Relaxed structures: In2Ge2O7

Films of In2Ge2O7 with (110) faces were cut to different thicknesses. Each has the bulk's composition, and bare surfaces. The in-plane lattice was held at the bulk's, and all atoms relaxed.

The (110) surface of In2Ge2O7 (C2/m), 10.5 Å film, relaxed in PBEsol:
22
Lattice="4.9604 0 0 -0.6967 5.4995 0 0 0 22.5803" pbc="T T F"
O 0.883 1.867 6.394
O 2.675 4.391 6.679
In 4.399 0.614 7.213
Ge 1.841 2.997 7.378
O 3.024 1.924 8.217
O 0.639 3.539 8.558
O 0.098 0.468 9.195
Ge 0.337 4.637 9.885
In 3.595 1.668 10.285
O 1.774 5.304 10.629
O 4.346 3.588 10.944
O 2.091 2.461 11.637
O 4.663 0.745 11.951
In 2.843 4.381 12.295
Ge 1.14 1.411 12.695
O 2.076 0.081 13.386
O 0.838 2.509 14.022
O 3.413 4.124 14.363
Ge -0.364 3.052 15.202
In 2.038 5.435 15.368
O 3.762 1.657 15.901
O 0.594 4.182 16.186

The (110) surface of In2Ge2O7 (C2/m), 15.7 Å film, relaxed in PBEsol:
33
Lattice="4.9604 0 0 -0.6967 5.4995 0 0 0 27.8264" pbc="T T F"
O 0.892 1.896 6.379
O 2.687 4.392 6.649
In 4.413 0.618 7.166
Ge 1.864 3.005 7.374
O 3.051 1.92 8.194
O 0.728 3.518 8.622
O 0.103 0.431 9.134
Ge 0.331 4.642 9.907
In 3.621 1.642 10.262
O 1.76 5.318 10.686
O 4.353 3.535 10.919
O 4.823 0.588 11.763
O 2.173 2.426 11.751
In 2.891 4.376 12.304
Ge 1.184 1.294 12.674
O 2.171 0.081 13.494
O 0.39 2.199 13.913
O 3.569 4.317 14.332
Ge 4.556 3.104 15.153
In 2.85 0.022 15.522
O 3.568 1.972 16.076
O 0.918 3.811 16.064
O 1.388 0.863 16.907
O 3.284 4.58 17.14
In 2.12 2.756 17.565
Ge -0.247 5.256 17.92
O 0.678 3.968 18.692
O 0.053 0.88 19.205
O 2.69 2.479 19.632
Ge 3.877 1.394 20.452
In 1.327 3.78 20.66
O 3.054 0.006 21.177
O -0.111 2.502 21.447
